Crystal record: RbSbV2O6 (I-42m)

RbSbV2O6 was built from RbBiV2O6 (I-42m; itself made from SrMoO3 by substitution) by replacing Bi by Sb.

VASP relaxed the cell in r2SCAN, with PBE PAW potentials (O, V_sv, Rb_sv, Sb), a 520 eV cutoff, Gaussian smearing of 0.1 eV. A copy was also relaxed with PBEsol (VASP) and the machine-learned potential PET-OMat-S.

Computing times, on virtual CPUs of a shared Intel Xeon server
Method | k-points | One run
r2SCAN (VASP) | 7×7×7 | 3.5 min on 4 CPUs
PBEsol (VASP) | 7×7×7 | 3.1 min on 2 CPUs
rSCAN (VASP) | 7×7×7 | 3.6 min on 4 CPUs
PET-OMat-S | n/a | under 1 s on 1 CPU
One run is the wall time to compute the 10-atom cell from scratch, at fixed geometry with those k-points, plus any analysis of its bands, orbitals and charges, which differs between methods.

A machine-learned potential finds that this structure, once disturbed, distorts and gains at least 164 meV per atom. r2SCAN tends to overstate a metal's moments. r2SCAN often misses the gap of magnetic compounds like this one. The density of states is a broadened average over interpolated bands, and can be 20% or more from the value at the Fermi level itself. The spins were started parallel, and another order may lie lower.

The crystal is tetragonal (I-42m). Its primitive cell in fractional coordinates:
a, b, c = 5.453, 5.453, 5.453 Å; α, β, γ = 120.38°, 120.38°, 89.34°
O 0.9301 0.5219 0
O 0.0699 0.0699 0.5917
O 0.4781 0.4781 0.4083
O 0.5219 0.9301 0
O 0 0.5 0.5
O 0.5 0 0.5
V 0.75 0.25 0.5
V 0.25 0.75 0.5
Rb 0 0 0
Sb 0.5 0.5 0

At 0 K, PET-OMat-S finds it unstable, with imaginary vibration at the zone centre (down to 473i cm⁻¹).

Property | r2SCAN | PBEsol | PET-OMat-S
Formation energy (eV/atom) | −2.037 | n/a | n/a
Spin moment per atom (μB) | 0.20 | 0.05 | n/a
Volume per atom (Å³) | 11.40 | n/a | 12.03
Density of states at E_F (states/eV per atom) | 0.35 | 0.42 | n/a

It has no band gap in r2SCAN, and the states at the Fermi level are mainly V d.